Relaxed structures: W3MoS2Te6

A uniaxial stress strained W3MoS2Te6 along [100]. Positive strain is tensile. Indices refer to the conventional cell of the ordered crystal (Pm). The atoms and the rest of the lattice relaxed, so that the only stress is the imposed one.

W3MoS2Te6 (Pm), -1.2% uniaxial strain along [100], relaxed in r2SCAN+D3(BJ) (VASP) (doubtful: the result may have an error that comes from the set-up or the analysis):
{"group": "Pm", "cell": {"a": 6.181, "b": 3.4, "c": 13.818, "beta": 90.03}, "sites": [["Mo", "1a", 0.9827, 0, 0.0104], ["S", "1a", 0.2458, 0, 0.8813], ["S", "1b", 0.756, 0.5, 0.3804], ["Te", "1a", 0.2664, 0, 0.392], ["Te", "1a", 0.5915, 0, 0.1122], ["Te", "1a", 0.9189, 0, 0.6547], ["Te", "1b", 0.0817, 0.5, 0.1538], ["Te", "1b", 0.4081, 0.5, 0.6119], ["Te", "1b", 0.7322, 0.5, 0.8921], ["W", "1a", 0.6616, 0, 0.4955], ["W", "1b", 0.0163, 0.5, 0.5104], ["W", "1b", 0.3389, 0.5, 0.9958]]}

W3MoS2Te6 (Pm), -1.2% uniaxial strain along [100], relaxed in rev-vdW-DF2 (VASP) (doubtful: the result may have an error that comes from the set-up or the analysis):
{"group": "Pm", "cell": {"a": 6.205, "b": 3.395, "c": 13.795, "beta": 90.0}, "sites": [["Mo", "1a", 0.9827, 0, 0.9896], ["S", "1a", 0.2446, 0, 0.1205], ["S", "1b", 0.7571, 0.5, 0.6214], ["Te", "1a", 0.2678, 0, 0.6091], ["Te", "1a", 0.5923, 0, 0.8868], ["Te", "1a", 0.9177, 0, 0.3432], ["Te", "1b", 0.0822, 0.5, 0.8443], ["Te", "1b", 0.4073, 0.5, 0.3869], ["Te", "1b", 0.7317, 0.5, 0.1088], ["W", "1a", 0.6621, 0, 0.5047], ["W", "1b", 0.0163, 0.5, 0.4896], ["W", "1b", 0.3383, 0.5, 0.0045]]}

W3MoS2Te6 (Pm), -2.4% uniaxial strain along [100], relaxed in r2SCAN+D3(BJ) (VASP):
{"group": "Pm", "cell": {"a": 6.106, "b": 3.416, "c": 13.871, "beta": 90.01}, "sites": [["Mo", "1a", 0.9849, 0, 0.0107], ["S", "1a", 0.2486, 0, 0.8814], ["S", "1b", 0.7532, 0.5, 0.3806], ["Te", "1a", 0.2624, 0, 0.392], ["Te", "1a", 0.5921, 0, 0.1123], ["Te", "1a", 0.917, 0, 0.6545], ["Te", "1b", 0.0834, 0.5, 0.1535], ["Te", "1b", 0.4074, 0.5, 0.612], ["Te", "1b", 0.7365, 0.5, 0.892], ["W", "1a", 0.6588, 0, 0.4953], ["W", "1b", 0.0142, 0.5, 0.5107], ["W", "1b", 0.3417, 0.5, 0.9955]]}

W3MoS2Te6 (Pm), -2.4% uniaxial strain along [100], relaxed in rev-vdW-DF2 (VASP):
{"group": "Pm", "cell": {"a": 6.13, "b": 3.411, "c": 13.851, "beta": 90.03}, "sites": [["Mo", "1a", 0.9845, 0, 0.9893], ["S", "1a", 0.2472, 0, 0.1203], ["S", "1b", 0.7547, 0.5, 0.6211], ["Te", "1a", 0.2642, 0, 0.6091], ["Te", "1a", 0.5925, 0, 0.8868], ["Te", "1a", 0.916, 0, 0.3435], ["Te", "1b", 0.0835, 0.5, 0.8447], ["Te", "1b", 0.4069, 0.5, 0.3868], ["Te", "1b", 0.7357, 0.5, 0.1088], ["W", "1a", 0.6596, 0, 0.5049], ["W", "1b", 0.0146, 0.5, 0.4893], ["W", "1b", 0.3407, 0.5, 0.0049]]}

W3MoS2Te6 (Pm), -3.6% uniaxial strain along [100], relaxed in r2SCAN+D3(BJ) (VASP):
{"group": "Pm", "cell": {"a": 6.031, "b": 3.432, "c": 13.926, "beta": 90.01}, "sites": [["Mo", "1a", 0.9873, 0, 0.011], ["S", "1a", 0.2518, 0, 0.8817], ["S", "1b", 0.7498, 0.5, 0.3808], ["Te", "1a", 0.258, 0, 0.3918], ["Te", "1a", 0.5929, 0, 0.1126], ["Te", "1a", 0.9152, 0, 0.6542], ["Te", "1b", 0.0852, 0.5, 0.1533], ["Te", "1b", 0.4066, 0.5, 0.6122], ["Te", "1b", 0.741, 0.5, 0.8918], ["W", "1a", 0.6558, 0, 0.495], ["W", "1b", 0.0118, 0.5, 0.511], ["W", "1b", 0.3446, 0.5, 0.9952]]}

W3MoS2Te6 (Pm), -3.6% uniaxial strain along [100], relaxed in rev-vdW-DF2 (VASP):
{"group": "Pm", "cell": {"a": 6.055, "b": 3.427, "c": 13.917, "beta": 90.05}, "sites": [["Mo", "1a", 0.9867, 0, 0.989], ["S", "1a", 0.2502, 0, 0.12], ["S", "1b", 0.7516, 0.5, 0.6207], ["Te", "1a", 0.2599, 0, 0.6092], ["Te", "1a", 0.5929, 0, 0.8867], ["Te", "1a", 0.9144, 0, 0.3439], ["Te", "1b", 0.0851, 0.5, 0.8451], ["Te", "1b", 0.4063, 0.5, 0.3867], ["Te", "1b", 0.7403, 0.5, 0.1089], ["W", "1a", 0.6568, 0, 0.5051], ["W", "1b", 0.0124, 0.5, 0.489], ["W", "1b", 0.3435, 0.5, 0.0051]]}

W3MoS2Te6 (Pm), -3.6% uniaxial strain along [100], other dimensions held, relaxed in r2SCAN+D3(BJ) (VASP):
{"group": "Pm", "cell": {"a": 6.031, "b": 3.385, "c": 13.765, "beta": 90.02}, "sites": [["Mo", "1a", 0.9828, 0, 0.0106], ["S", "1a", 0.2475, 0, 0.8796], ["S", "1b", 0.754, 0.5, 0.3789], ["Te", "1a", 0.2638, 0, 0.39], ["Te", "1a", 0.591, 0, 0.1145], ["Te", "1a", 0.9183, 0, 0.6562], ["Te", "1b", 0.082, 0.5, 0.1552], ["Te", "1b", 0.4086, 0.5, 0.6143], ["Te", "1b", 0.7354, 0.5, 0.8899], ["W", "1a", 0.6593, 0, 0.4952], ["W", "1b", 0.0163, 0.5, 0.5107], ["W", "1b", 0.3411, 0.5, 0.9954]]}

W3MoS2Te6 (Pm), -3.6% uniaxial strain along [100], other dimensions held, relaxed in rev-vdW-DF2 (VASP):
{"group": "Pm", "cell": {"a": 6.055, "b": 3.375, "c": 13.754, "beta": 90.01}, "sites": [["Mo", "1a", 0.9822, 0, 0.0105], ["S", "1a", 0.2459, 0, 0.878], ["S", "1b", 0.7554, 0.5, 0.3772], ["Te", "1a", 0.2654, 0, 0.3887], ["Te", "1a", 0.5916, 0, 0.1156], ["Te", "1a", 0.9175, 0, 0.6581], ["Te", "1b", 0.0824, 0.5, 0.1569], ["Te", "1b", 0.4081, 0.5, 0.6156], ["Te", "1b", 0.7343, 0.5, 0.8889], ["W", "1a", 0.6599, 0, 0.4951], ["W", "1b", 0.0169, 0.5, 0.5106], ["W", "1b", 0.3404, 0.5, 0.9952]]}
